Au4Li3 (Immm)

This crystal was modelled from Au4Ag3 (Immm) by replacing Ag by Li.

How was it computed?
r2SCAN: meta-GGA DFT (our DFT code), gave the structure
PBEsol: plane-wave DFT (our DFT code), relaxed for itself
SevenNet-l3i5: machine-learned potential, relaxed for itself

Computing times, on virtual CPUs of a shared AMD EPYC server
Method | k-points | One run
r2SCAN (our DFT code) | 13×13×13 | 2.7 min on 1 CPU
r2SCAN (VASP) | 13×13×13 | not given
PBEsol (our DFT code) | 13×13×13 | 1.7 min on 1 CPU
HSEsol (our DFT code) | 11×11×11 | 41 s on 16 CPUs
HSE06 (our DFT code) | 11×11×11 | 41 s on 16 CPUs
SevenNet-l3i5 | n/a | under 1 s on 1 CPU
One run is the wall time to compute the 7-atom cell from scratch, at fixed geometry with those k-points, plus any analysis of its bands, orbitals and charges, which differs between methods.

The density of states is a broadened average over interpolated bands, and can be 20% or more from the value at the Fermi level itself.

Where are the atoms?
The crystal is orthorhombic (Immm). Its primitive cell in JSON:
{"lattice_angstrom": [[-2.8312, 0.0, 0.0], [0.0, 3.7749, 0.0], [1.4156, -1.8875, -10.1757]], "species": ["Li", "Li", "Li", "Au", "Au", "Au", "Au"], "fractional": [[0.0, 0.0, 0.0], [0.8551, 0.8551, 0.7102], [0.1449, 0.1449, 0.2898], [0.7082, 0.7082, 0.4164], [0.2918, 0.2918, 0.5836], [0.5695, 0.5695, 0.1389], [0.4305, 0.4305, 0.8611]]}

What is known of its stability?
At 0 K, PBEsol finds no imaginary vibration at the zone centre.

What does the calculation predict?
Formation energy (eV/atom): r2SCAN gives −0.480, PBEsol gives −0.456, SevenNet-l3i5 gives −0.483
Volume per atom (Å³): r2SCAN gives 15.54, PBEsol gives 15.16, SevenNet-l3i5 gives 16.23
Bulk modulus (GPa): PBEsol gives 82, SevenNet-l3i5 gives 63
Density of states at E_F (states/eV per atom): r2SCAN gives 0.23, PBEsol gives 0.24
Shear modulus (GPa): PBEsol gives 33, SevenNet-l3i5 gives 22
Debye temperature from elasticity (K): PBEsol gives 218, SevenNet-l3i5 gives 182
Highest phonon at Γ (cm⁻¹): PBEsol gives 376, SevenNet-l3i5 gives 380

It has no band gap in r2SCAN. It has none in HSEsol or HSE06 either.